MgTiZn2 (Fm-3m)

The starting structure is a calculated one from the Open Quantum Materials Database.

Method
Structure relaxed by r2SCAN in our DFT code. Relaxed separately: the hybrid HSE06 (our DFT code).

Computing times, on virtual CPUs of a shared AMD EPYC server
Method | k-points | One run
r2SCAN (our DFT code) | 11×11×11 | 21 s on 1 CPU
TPSS (VASP) | 11×11×11 | not given
HSE06 (our DFT code) | 9×9×9 | 27 s on 4 CPUs
HSE12 (our DFT code) | 9×9×9 | 31 s on 4 CPUs
PBEsol+DMFT (w2dynamics) | 16×16×16 | not given
One run is the wall time to compute the 4-atom cell from scratch, at fixed geometry with those k-points, plus any analysis of its bands, orbitals and charges, which differs between methods. DMFT's k-points and times are for primitive cells, which can have fewer atoms, and one run covers its bands and all the iterations of its loop.

The plasma energy is the unscreened one, from the bands' slopes on the Fermi surface, which was sampled on a fine grid of its own, and not on the k-mesh. It is not the plasmon's energy, which is shifted by transitions between bands. Among metals that have been measured, Drude fits to optical data mostly come within 10% of such values for simple and noble metals. They are up to about 40% lower for transition metals and their compounds, and lower still for strongly correlated ones. The resistivity is only the part that phonons cause in a perfect, ordered crystal, by the Boltzmann equation with harmonic phonons and no thermal expansion. ABINIT's is scaled to our DFT code's PBEsol plasma energy. In tests, half of 74 compounds measured 1.1 to 2 times r2SCAN's value, or 1.2 to 2.1 times PBEsol's, in part from their defects. A quarter measured more, carbides often several times as much, and a few about a third less than was computed. HSE06 tends to make a metal's bands too wide and its moments too large, so a GGA is often nearer to measurement.

Properties
Method | Formation energy (eV/atom) | Volume per atom (Å³) | Resistivity from phonons at 300 K (mean over directions), in μΩ cm | Drude plasma energy (mean over directions), in eV
r2SCAN | −0.118 | 15.87 | 17.9 | 3.77
HSE06 | −0.052 | 16.15 | n/a | n/a

It has no band gap in r2SCAN, and the states at the Fermi level are mainly Ti d. It has none in HSE06 or HSE12 either. In ABINIT, PBEsol gives a resistivity from phonons at 300 K (mean over directions) of 18.1 μΩ cm (while in our DFT code it gives 16.3 μΩ cm). Dynamical mean-field theory (PBEsol+DMFT in w2dynamics; U = 3.7 eV and J = 0.57 eV on Ti d) describes the paramagnet at 600 K. Such results depend on U and J. The paramagnet is a Fermi liquid. It has a mass enhancement of 1.3 and no large unscreened d moment.

Stability
At 0 K, r2SCAN finds no imaginary vibration in a supercell of 256 atoms.

Structure
The crystal is cubic (Fm-3m). Its primitive cell in JSON:
{"lattice_angstrom": [[0.0, 3.166, 3.166], [3.166, 0.0, 3.166], [3.166, 3.166, 0.0]], "species": ["Mg", "Ti", "Zn", "Zn"], "fractional": [[0.0, 0.0, 0.0], [0.5, 0.5, 0.5], [0.25, 0.25, 0.25], [0.75, 0.75, 0.75]]}